Computed properties of Ti4FeCoIn2 (P-1)

Ti4FeCoIn2 was modelled from Ti2CoIn (C2/m) by replacing 50% of the Co by Fe in an ordered pattern.

Method
Structure relaxed by r2SCAN in our DFT code. Also run on that structure: the hybrid HSE06 (our DFT code). Relaxed separately: PBEsol (our DFT code).

Computing times, on virtual CPUs of a shared AMD EPYC server
Method | k-points | One run
r2SCAN (our DFT code) | 6×6×5 | 91 s on 4 CPUs
r2SCAN (VASP) | 6×6×5 | not given
PBEsol (our DFT code) | 6×6×5 | 2.2 min on 2 CPUs
r2SCAN (our DFT code, second run) | 6×6×5 | 2.3 min on 8 CPUs
HSE06 (our DFT code) | 6×6×5 | 2.7 min on 12 CPUs
HSE03 (our DFT code) | 6×6×5 | 2.4 min on 12 CPUs
One run is the wall time to compute the 16-atom cell from scratch, at fixed geometry with those k-points, plus any analysis of its bands, orbitals and charges, which differs between methods.

The properties listed below are for a state with no moment on Co or Fe. HSE06 tends to make a metal's bands too wide and its moments too large, so a GGA is often nearer to measurement. The density of states is a broadened average over interpolated bands, and can be 20% or more from the value at the Fermi level itself.

Structure
The crystal is triclinic (P-1). Its primitive cell in extended XYZ format, in Å:
16
Lattice="-0.0032 -6.1787 -0.0009 6.2235 -1.5415 0.0423 -0.7657 -3.0888 6.9144" pbc="T T T"
Ti 0.435 -6.179 2.151
Ti 0.44 -3.088 2.151
Ti 5.016 -4.632 4.805
Ti 5.018 -7.719 4.804
Ti 2.429 -6.184 4.645
Ti 2.414 -3.082 4.646
Ti 3.043 -4.637 2.31
Ti 3.024 -7.714 2.311
Fe 4.631 -6.173 3.017
Fe 0.822 -7.725 3.938
Co 4.682 -3.086 2.975
Co 0.774 -4.633 3.981
In 4.722 -6.174 0.284
In 4.73 -3.084 0.28
In 0.726 -4.635 6.677
In 0.731 -7.724 6.671

Properties
Property | r2SCAN | HSE06 | PBEsol
Formation energy (eV/atom) | −0.202 | n/a | −0.296
Volume per atom (Å³) | 16.63 | n/a | 16.25
Density of states within 0.4 eV of E_F (states/eV per atom) | 0.80 | 0.56 | 0.88

It has no band gap in r2SCAN. It has none in HSE06 or HSE03 either.

Stability
At 0 K, the machine-learned potential PET-OMat-S finds no imaginary vibration in a supercell of 64 atoms. Its r2SCAN energy of mixing from Ti2CoIn and Ti2FeIn in the C2/m structure is +5 meV/atom.